Relaxed structures from a DFT study of O on P's site in InP (F-43m)

They can include metastable forms and reference structures, such as a clean host or a free molecule. Learned potentials proposed many of the starting structures, and made any amorphous part.

A periodic cell (In27OP26, charge -2, net moment 1 μB), relaxed in HSE06:
54
Lattice="-8.8286 0 8.8286 0 8.8286 8.8286 -8.8286 8.8286 0" pbc="T T T"
P -10.236 10.317 4.338
P -4.414 4.387 4.41
P -7.367 7.332 4.391
In -8.826 8.798 5.842
In -5.906 5.891 5.859
In -11.777 11.722 5.876
P -7.384 4.405 7.333
P -4.409 7.34 7.341
P -10.326 7.358 7.328
P -7.361 10.28 7.334
P -10.31 13.217 7.344
P -13.316 10.317 7.416
In -8.854 5.884 8.797
In -11.814 8.799 8.827
In -5.883 8.815 8.812
In -8.83 11.76 8.824
In -11.756 14.723 8.838
In -6.011 2.999 8.937
In -17.242 8.975 9.238
P -10.318 4.406 10.269
P -13.264 7.335 10.288
P -7.362 7.334 10.291
P -10.321 10.281 10.292
P -4.402 10.279 10.291
O -16.208 10.987 10.275
P -13.236 13.234 10.313
P -7.362 13.238 10.292
P -10.276 16.176 10.288
In -15.123 8.939 11.363
In -8.716 2.999 11.644
In -11.793 5.891 11.745
In -8.842 8.815 11.768
In -11.847 11.689 11.812
In -5.896 11.756 11.758
In -14.698 14.714 11.784
In -8.875 14.689 11.8
In -11.738 17.626 11.753
P -13.376 10.126 13.107
P -10.313 7.34 13.243
P -7.363 10.279 13.25
P -16.169 13.235 13.248
P -10.32 13.149 13.251
P -13.225 16.187 13.256
In -14.671 11.69 14.636
In -11.776 8.89 14.706
In -17.644 14.724 14.727
In -11.777 14.658 14.706
In -14.729 17.626 14.743
In -8.882 11.687 14.778
P -13.231 13.15 16.164
P -16.193 16.174 16.204
P -10.172 10.121 16.311
In -11.704 11.688 17.6
In -14.683 14.69 17.608

A periodic cell (In27OP26, charge +1), relaxed in DD-RSH-CAM:
54
Lattice="-8.8286 0 8.8286 0 8.8286 8.8286 -8.8286 8.8286 0" pbc="T T T"
P -4.417 4.41 4.407
P -7.361 7.395 4.371
P -10.263 10.293 4.379
In -2.941 2.953 5.884
In -11.769 5.895 5.883
In -5.876 5.89 5.884
In -8.823 8.833 5.894
In -2.938 8.818 5.885
P -7.359 4.376 7.392
P -10.299 7.358 7.356
P -4.419 7.363 7.363
P -13.276 10.295 7.392
P -7.351 10.3 7.358
P -10.289 13.237 7.361
In -8.828 5.894 8.827
In -2.939 5.891 8.818
In -11.764 8.832 8.83
In -5.891 8.837 8.838
In -8.819 11.766 8.834
In -5.882 14.704 8.826
In -17.534 8.948 8.949
In -14.812 11.668 8.931
P -10.264 4.377 10.295
P -13.285 7.396 10.294
P -7.353 7.351 10.3
O -16.181 10.28 10.299
P -10.297 10.299 10.301
P -4.411 10.301 10.296
P -13.272 13.206 10.303
P -7.353 13.239 10.3
P -10.254 16.224 10.303
In -14.829 8.945 11.654
In -17.558 11.673 11.676
In -11.77 5.893 11.777
In -5.881 5.892 11.772
In -8.816 8.839 11.761
In -2.948 8.832 11.765
In -11.762 11.774 11.772
In -5.89 11.765 11.764
In -8.827 14.705 11.768
P -10.289 7.364 13.233
P -13.278 10.303 13.204
P -7.356 10.3 13.244
P -16.18 13.208 13.211
P -10.302 13.246 13.243
P -13.238 16.185 13.242
In -8.834 5.896 14.715
In -5.884 8.83 14.704
In -14.711 11.775 14.719
In -8.83 11.777 14.705
P -10.256 10.304 16.226
P -13.237 13.246 16.179
P -16.176 16.225 16.23
In -11.778 11.776 17.652

A periodic cell (In27OP26, net moment 1 μB), relaxed in DD-RSH-CAM:
54
Lattice="-8.8286 0 8.8286 0 8.8286 8.8286 -8.8286 8.8286 0" pbc="T T T"
In -11.767 8.83 2.942
P -4.415 4.413 4.407
P -7.352 7.397 4.37
P -10.264 10.31 4.373
In -2.94 2.944 5.878
In -8.825 2.952 5.895
In -11.769 5.89 5.88
In -5.887 5.894 5.876
In -14.704 8.83 5.883
In -8.834 8.831 5.877
P -7.353 10.3 7.344
P -7.329 4.374 7.395
P -10.293 7.349 7.357
P -4.415 7.362 7.354
P -13.272 10.311 7.385
P -10.296 13.241 7.354
In -11.759 2.95 8.826
In -8.825 5.87 8.825
In -2.941 5.891 8.824
In -11.773 8.831 8.818
In -5.891 8.837 8.829
In -8.823 11.769 8.824
In -17.514 8.957 8.963
In -14.846 11.614 8.96
P -10.257 4.371 10.318
P -7.355 7.35 10.296
P -13.279 7.396 10.299
O -16.178 10.265 10.3
P -10.302 10.3 10.296
P -4.41 10.301 10.296
P -13.283 13.201 10.272
P -7.358 13.247 10.294
P -10.261 16.226 10.287
In -14.852 8.96 11.625
In -17.518 11.617 11.632
In -11.773 5.892 11.764
In -8.822 8.836 11.762
In -11.782 11.781 11.763
In -5.891 11.772 11.763
In -14.714 14.699 11.765
In -8.835 14.722 11.769
P -10.296 7.361 13.236
P -13.281 10.29 13.197
P -7.357 10.299 13.245
P -16.207 13.203 13.196
P -10.299 13.237 13.24
P -13.244 16.178 13.233
In -8.825 5.894 14.712
In -11.769 8.835 14.708
In -14.715 11.783 14.694
P -10.256 10.287 16.222
P -13.238 13.238 16.18
P -16.189 16.226 16.218
In -14.711 14.72 17.646

A periodic cell (In27OP26, charge -1), relaxed in DD-RSH-CAM:
54
Lattice="-8.8286 0 8.8286 0 8.8286 8.8286 -8.8286 8.8286 0" pbc="T T T"
In -11.77 8.827 2.946
P -4.416 4.419 4.408
P -7.351 7.391 4.372
P -10.274 10.314 4.372
In -2.947 2.931 5.878
In -8.827 2.95 5.908
In -5.905 5.891 5.876
In -14.71 8.828 5.888
In -8.846 8.827 5.864
P -4.417 7.358 7.348
P -7.365 10.298 7.342
P -10.307 13.248 7.348
P -7.319 4.364 7.397
P -10.295 7.339 7.356
P -13.281 10.315 7.381
In -11.747 2.949 8.826
In -8.829 5.848 8.824
In -2.947 5.891 8.837
In -11.786 8.828 8.805
In -5.893 8.833 8.82
In -8.835 11.778 8.817
In -17.496 8.971 8.991
In -14.885 11.562 8.994
P -10.257 4.364 10.332
P -7.363 7.349 10.291
P -13.279 7.391 10.299
O -16.185 10.229 10.3
P -10.309 10.299 10.288
P -4.415 10.299 10.293
P -13.297 13.195 10.254
P -7.362 13.249 10.291
P -10.273 16.222 10.282
In -14.878 8.969 11.6
In -17.492 11.563 11.596
In -11.778 5.892 11.747
In -8.833 8.833 11.762
In -11.804 11.78 11.754
In -5.889 11.778 11.764
In -14.727 14.679 11.758
In -8.844 14.728 11.77
P -10.306 7.358 13.237
P -13.287 10.277 13.194
P -7.36 10.3 13.24
P -16.23 13.194 13.187
P -10.304 13.225 13.236
P -13.257 16.168 13.228
In -8.818 5.891 14.708
In -11.777 8.849 14.706
In -14.726 11.779 14.676
In -11.776 14.71 14.704
P -10.263 10.274 16.219
P -13.245 13.226 16.176
P -16.203 16.222 16.211
In -14.712 14.727 17.637

A periodic cell (In27OP26, net moment 1 μB), relaxed in DD-RSH-CAM:
54
Lattice="-8.8286 0 8.8286 0 8.8286 8.8286 -8.8286 8.8286 0" pbc="T T T"
In -2.936 0.009 2.944
In -5.889 2.947 2.942
In -8.833 5.894 2.945
P -4.423 4.42 4.417
P -7.352 7.404 4.367
P -10.272 10.316 4.387
In -8.827 2.952 5.898
In -2.949 2.955 5.893
In -11.769 5.89 5.884
In -5.893 5.902 5.887
In -0.004 5.9 5.895
In -14.705 8.83 5.882
In -8.83 8.838 5.877
P -7.337 4.371 7.401
P -10.29 7.352 7.354
P -4.42 7.369 7.365
P -13.274 10.304 7.39
P -7.357 10.306 7.355
P -10.301 13.25 7.369
In -11.755 2.948 8.83
In -8.825 5.878 8.828
In -2.943 5.902 8.839
In -11.766 8.831 8.819
In -5.893 8.843 8.836
In -8.827 11.776 8.832
In -17.484 8.963 8.972
In -14.847 11.606 8.964
O -16.108 10.183 10.225
P -10.266 4.386 10.318
P -13.272 7.39 10.294
P -7.358 7.357 10.302
P -10.303 10.303 10.301
P -4.411 10.306 10.301
P -13.287 13.2 10.283
P -7.356 13.249 10.3
P -10.251 16.236 10.295
In -14.85 8.959 11.605
In -17.541 11.654 11.659
In -11.778 5.9 11.776
In -8.824 8.841 11.768
In -11.781 11.782 11.769
In -14.714 14.709 11.769
P -10.298 7.369 13.244
P -13.286 10.289 13.193
P -7.356 10.303 13.249
P -16.202 13.217 13.211
P -10.299 13.239 13.244
P -13.238 16.181 13.236
In -11.774 8.84 14.718
In -14.716 11.778 14.699
P -10.248 10.287 16.232
P -13.234 13.232 16.179
P -16.18 16.22 16.218
In -14.705 14.713 17.647

A periodic cell (In27OP26, charge -3), relaxed in DD-RSH-CAM:
54
Lattice="-8.8286 0 8.8286 0 8.8286 8.8286 -8.8286 8.8286 0" pbc="T T T"
In -8.64 11.217 2.756
In -5.887 2.954 2.933
In -8.852 5.926 2.961
P -4.41 4.443 4.396
P -7.323 7.403 4.353
P -10.316 10.221 4.428
In -2.87 2.979 5.807
In -5.939 5.889 5.866
In -8.842 8.748 5.89
P -13.109 10.254 7.228
P -4.412 7.337 7.344
P -7.366 10.286 7.337
P -10.284 13.272 7.348
P -7.338 4.331 7.404
P -10.292 7.281 7.42
In -14.623 11.597 8.739
In -11.726 2.982 8.847
In -14.736 6.039 8.848
In -5.884 8.823 8.818
In -8.822 11.782 8.822
In -8.857 5.767 8.906
In -11.82 8.772 8.867
In -11.756 14.727 8.867
In -8.657 0.572 9.212
O -15.339 9.809 9.452
P -7.356 7.324 10.298
P -10.3 10.29 10.294
P -4.403 10.285 10.305
P -13.28 13.166 10.279
P -7.36 13.272 10.299
P -10.239 16.24 10.258
P -10.243 4.302 10.449
P -13.367 7.507 10.427
In -15.11 9.392 11.604
In -11.802 5.937 11.684
In -8.84 8.806 11.782
In -11.778 11.754 11.809
In -14.785 14.605 11.797
In -11.782 17.581 11.779
P -10.31 7.324 13.249
P -13.271 10.286 13.236
P -7.352 10.289 13.246
P -16.323 13.137 13.182
P -13.3 16.113 13.239
P -10.303 13.25 13.255
In -11.757 8.862 14.689
In -8.866 11.749 14.73
In -14.73 11.814 14.668
In -17.573 14.767 14.738
In -11.806 14.689 14.752
In -14.749 17.604 14.764
P -10.301 10.277 16.215
P -13.301 13.258 16.247
P -16.311 16.336 16.306

A periodic cell (In27OP26, charge -2, net moment 1 μB), relaxed in DD-RSH-CAM:
54
Lattice="-8.8286 0 8.8286 0 8.8286 8.8286 -8.8286 8.8286 0" pbc="T T T"
P -10.244 10.32 4.346
P -4.411 4.405 4.414
P -7.358 7.356 4.385
In -8.832 8.8 5.848
In -5.913 5.896 5.865
In -11.775 11.734 5.879
P -7.375 4.39 7.347
P -10.323 7.348 7.331
P -4.407 7.345 7.338
P -7.368 10.284 7.34
P -10.31 13.235 7.344
P -13.308 10.32 7.41
In -8.85 5.874 8.803
In -11.805 8.801 8.822
In -5.883 8.817 8.811
In -8.829 11.775 8.824
In -11.758 14.73 8.845
In -6.024 2.94 8.948
In -17.251 8.994 9.227
P -10.305 4.39 10.279
P -7.363 7.34 10.291
P -13.269 7.358 10.297
P -10.313 10.284 10.286
P -4.41 10.284 10.298
O -16.206 10.851 10.279
P -13.25 13.22 10.3
P -7.361 13.255 10.293
P -10.267 16.2 10.281
In -15.115 8.959 11.37
In -8.706 2.942 11.632
In -11.788 5.897 11.74
In -8.842 8.817 11.771
In -11.847 11.692 11.8
In -5.894 11.774 11.76
In -14.705 14.704 11.777
In -8.874 14.703 11.801
In -11.745 17.63 11.759
P -13.382 10.13 13.099
P -10.316 7.346 13.247
P -7.355 10.284 13.244
P -10.317 13.149 13.248
P -16.182 13.221 13.234
P -13.23 16.178 13.251
In -14.682 11.692 14.635
In -11.779 8.896 14.704
In -17.638 14.73 14.725
In -11.778 14.653 14.704
In -14.722 17.629 14.737
In -8.874 11.688 14.777
P -13.235 13.149 16.165
P -16.199 16.197 16.213
P -10.169 10.125 16.314
In -11.706 11.688 17.608
In -14.68 14.703 17.608
